Relaxed structures: Li2Nb2O3Te3

In Li2Nb2O3Te3, every Nb atom was replaced by V, Sb or Ta. Each began in the structure of Li2Nb2O3Te3, and the atoms and the lattice relaxed within its symmetry.

Li2V2O3Te3 (R3), held on the lattice of Li2Nb2O3Te3, spin-polarized, relaxed in PBEsol (VASP):
{"group": "R3", "cell": {"a": 5.857, "c": 18.361}, "sites": [["Li", "3a", 0, 0, 0.2473], ["Li", "3a", 0, 0, 0.818], ["O", "9b", 0.0957, 0.7495, 0.5697], ["Te", "9b", 0.0628, 0.3363, 0.0658], ["V", "3a", 0, 0, 0.5538], ["V", "3a", 0, 0, 0.9509]]}
